Relaxed structures: CdZn4S5

Biaxial strain was applied to CdZn4S5 in the (110) plane. Positive strain is tensile. Indices refer to the conventional cell of the ordered crystal (I-4m2). The atoms and the rest of the lattice relaxed, so that the only stress is the imposed one.

CdZn4S5 (I-4m2), +1% biaxial strain in the (110) plane, relaxed in PBE (VASP):
{"group": "F222", "cell": {"a": 5.455, "b": 5.579, "c": 28.166}, "sites": [["Cd", "4b", 0, 0, 0.5], ["S", "4c", 0.25, 0.25, 0.25], ["S", "8h", 0.25, 0.25, 0.0583], ["S", "8h", 0.25, 0.25, 0.654], ["Zn", "8g", 0, 0, 0.1059], ["Zn", "8g", 0, 0, 0.298]]}

CdZn4S5 (I-4m2), +2% biaxial strain in the (110) plane, relaxed in PBE (VASP):
{"group": "F222", "cell": {"a": 5.386, "b": 5.634, "c": 28.445}, "sites": [["Cd", "4b", 0, 0, 0.5], ["S", "4c", 0.25, 0.25, 0.25], ["S", "8h", 0.25, 0.25, 0.0582], ["S", "8h", 0.25, 0.25, 0.6539], ["Zn", "8g", 0, 0, 0.1059], ["Zn", "8g", 0, 0, 0.298]]}

CdZn4S5 (I-4m2), +3% biaxial strain in the (110) plane, relaxed in PBE (VASP):
{"group": "F222", "cell": {"a": 5.317, "b": 5.689, "c": 28.724}, "sites": [["Cd", "4b", 0, 0, 0.5], ["S", "4c", 0.25, 0.25, 0.25], ["S", "8h", 0.25, 0.25, 0.0581], ["S", "8h", 0.25, 0.25, 0.6539], ["Zn", "8g", 0, 0, 0.1058], ["Zn", "8g", 0, 0, 0.298]]}

CdZn4S5 (I-4m2), +3% biaxial strain in the (110) plane, other dimensions held, relaxed in PBE (VASP):
{"group": "F222", "cell": {"a": 5.523, "b": 5.689, "c": 28.724}, "sites": [["Cd", "4b", 0, 0, 0.5], ["S", "4c", 0.25, 0.25, 0.25], ["S", "8h", 0.25, 0.25, 0.0581], ["S", "8h", 0.25, 0.25, 0.6539], ["Zn", "8g", 0, 0, 0.1058], ["Zn", "8g", 0, 0, 0.2981]]}
